Relaxed structures: CuAgCdGeSe2Te2

A uniaxial stress strained CuAgCdGeSe2Te2 along [010]. Positive strain is tensile. Indices refer to the conventional cell of the ordered crystal (P1). The atoms and the rest of the lattice relaxed, so that the only stress is the imposed one.

CuAgCdGeSe2Te2 (P1), -2% uniaxial strain along [010], relaxed in r2SCAN (VASP):
8
Lattice="-0.003 6.1343 -0.003 5.9835 -0.002 -0.0135 -2.9346 -2.9628 -5.9409" pbc="T T T"
Ge 2.893 0.101 -5.953
Se 1.7 1.603 -4.481
Te -1.671 -1.406 -4.335
Cu 3.042 2.954 -3.002
Ag 0.075 0.235 -2.947
Te 1.435 4.387 -1.605
Se 4.463 1.732 -1.498
Cd 3.017 0.005 -0.013

CuAgCdGeSe2Te2 (P1), -2% uniaxial strain along [010], relaxed in PBEsol (VASP):
8
Lattice="-0.0016 6.0961 -0.0042 5.9386 -0.0006 -0.0043 -2.9223 -2.9437 -5.8789" pbc="T T T"
Ge 2.855 0.105 -5.883
Se 1.657 1.613 -4.403
Te -1.655 -1.391 -4.265
Cu 3.026 2.928 -2.968
Ag 0.078 0.225 -2.914
Te 1.436 4.37 -1.606
Se 4.427 1.699 -1.501
Cd 2.985 0.011 -0.009

CuAgCdGeSe2Te2 (P1), -1% uniaxial strain along [010], relaxed in r2SCAN (VASP):
8
Lattice="-0.0019 6.111 -0.0025 6.0445 -0.0009 -0.0127 -2.9662 -2.9525 -5.9153" pbc="T T T"
Se 1.72 1.599 -4.458
Te -1.693 -1.401 -4.315
Cu 3.074 2.943 -2.981
Ag 0.073 0.231 -2.945
Te 1.449 4.371 -1.598
Se 4.513 1.724 -1.492
Cd 3.047 0.006 -0.008
Ge 5.887 3.054 -0.014

CuAgCdGeSe2Te2 (P1), -1% uniaxial strain along [010], relaxed in PBEsol (VASP):
8
Lattice="-0.0014 6.0736 -0.0036 5.9992 -0.0004 -0.0029 -2.9536 -2.9335 -5.8526" pbc="T T T"
Ge 2.881 0.105 -5.856
Se 1.676 1.61 -4.38
Te -1.677 -1.387 -4.245
Ag 0.077 0.222 -2.912
Cu 3.055 2.917 -2.945
Te 1.449 4.355 -1.598
Se 4.476 1.689 -1.495
Cd 3.015 0.012 -0.005

CuAgCdGeSe2Te2 (P1), +1% uniaxial strain along [010], relaxed in r2SCAN (VASP):
8
Lattice="-0.0006 6.0653 -0.0017 6.1666 0.0004 -0.0111 -3.0288 -2.9317 -5.8641" pbc="T T T"
Cd 0.079 -2.924 -5.865
Se 1.763 1.594 -4.414
Te -1.739 -1.394 -4.274
Ag 0.071 0.225 -2.947
Cu 3.136 2.922 -2.931
Te 1.475 4.343 -1.586
Se 4.614 1.704 -1.479
Ge 6.006 3.034 -0.015

CuAgCdGeSe2Te2 (P1), +1% uniaxial strain along [010], relaxed in PBEsol (VASP):
8
Lattice="-0.0009 6.0283 -0.0017 6.1204 0.0001 -0.0017 -3.0148 -2.9137 -5.7996" pbc="T T T"
Cd 0.064 -2.9 -5.796
Se 1.717 1.6 -4.333
Te -1.72 -1.381 -4.205
Ag 0.073 0.214 -2.907
Cu 3.113 2.895 -2.899
Te 1.477 4.328 -1.582
Se 4.575 1.671 -1.485
Ge 5.953 3.018 -0.006

CuAgCdGeSe2Te2 (P1), +2% uniaxial strain along [010], relaxed in r2SCAN (VASP):
8
Lattice="0.0001 6.044 -0.0017 6.2277 0.0011 -0.0108 -3.0597 -2.9218 -5.8382" pbc="T T T"
Cd 0.08 -2.915 -5.836
Se 1.785 1.59 -4.392
Te -1.759 -1.391 -4.254
Ag 0.07 0.224 -2.946
Cu 3.165 2.915 -2.91
Te 1.487 4.33 -1.579
Se 4.662 1.696 -1.475
Ge 6.065 3.023 -0.016

CuAgCdGeSe2Te2 (P1), +2% uniaxial strain along [010], relaxed in PBEsol (VASP):
8
Lattice="0.0011 6.0065 -0.0017 6.181 0.0021 -0.0015 -3.0458 -2.9041 -5.7737" pbc="T T T"
Cd 0.065 -2.887 -5.766
Se 1.738 1.597 -4.31
Te -1.742 -1.38 -4.184
Ag 0.071 0.21 -2.909
Cu 3.143 2.886 -2.874
Te 1.491 4.317 -1.575
Se 4.626 1.663 -1.481
Ge 6.013 3.01 -0.008

CuAgCdGeSe2Te2 (P1), +2% uniaxial strain along [010], other dimensions held, relaxed in r2SCAN (VASP):
8
Lattice="-0.0002 6.0874 -0.0013 6.2277 0.0009 -0.0122 -3.0581 -2.9431 -5.8902" pbc="T T T"
Cd 0.093 -2.933 -5.891
Se 1.783 1.592 -4.432
Te -1.759 -1.406 -4.299
Ag 0.062 0.217 -2.965
Cu 3.158 2.937 -2.941
Te 1.491 4.364 -1.587
Se 4.664 1.719 -1.488
Ge 6.069 3.047 -0.016

CuAgCdGeSe2Te2 (P1), +2% uniaxial strain along [010], other dimensions held, relaxed in PBEsol (VASP):
8
Lattice="-0.0015 6.0508 -0.0031 6.181 -0.0004 -0.0013 -3.0448 -2.923 -5.8268" pbc="T T T"
Cd 0.079 -2.908 -5.822
Se 1.736 1.599 -4.348
Te -1.74 -1.393 -4.232
Ag 0.061 0.207 -2.926
Cu 3.135 2.911 -2.908
Te 1.49 4.353 -1.586
Se 4.624 1.686 -1.495
Ge 6.016 3.031 -0.006
